Relaxed structures: GaS

Sheets with different numbers of (0001) layers were taken from layered GaS, stacked as in the bulk. Each sheet stands free in vacuum, and its atoms and in-plane lattice relaxed.

A sheet of GaS (P63/mmc), 3 layers, relaxed in PBE+D3(BJ):
12
Lattice="3.5909 0 0 -1.7955 3.1098 0 0 0 33.066" pbc="T T F"
S 0 2.073 6.512
Ga 1.795 1.037 7.604
Ga 1.795 1.037 10.053
S 0 2.073 11.14
S 1.795 1.037 14.223
Ga 0 2.073 15.31
Ga 0 2.073 17.756
S 1.795 1.037 18.843
S 0 2.073 21.926
Ga 1.795 1.037 23.013
Ga 1.795 1.037 25.461
S 0 2.073 26.554
